Relaxed structures: MgGeSi2N4

In MgGeSi2N4, every N atom was replaced by P or As. Each began in the structure of MgGeSi2N4, and the atoms and the lattice relaxed within its symmetry.

MgGeSi2P4 (I-4), unstable to distortion according to a learned potential, relaxed in PBEsol (VASP):
{"group": "I-4", "cell": {"a": 5.888, "c": 9.246}, "sites": [["Ge", "2a", 0, 0, 0], ["Mg", "2c", 0, 0.5, 0.25], ["P", "8g", 0.2132, 0.7454, 0.6219], ["Si", "2b", 0, 0, 0.5], ["Si", "2d", 0, 0.5, 0.75]]}

MgGeSi2As4 (I-4), unstable to distortion according to a learned potential, relaxed in PBEsol (VASP):
{"group": "I-4", "cell": {"a": 6.117, "c": 9.872}, "sites": [["As", "8g", 0.2172, 0.7466, 0.6231], ["Ge", "2a", 0, 0, 0], ["Mg", "2c", 0, 0.5, 0.25], ["Si", "2b", 0, 0, 0.5], ["Si", "2d", 0, 0.5, 0.75]]}
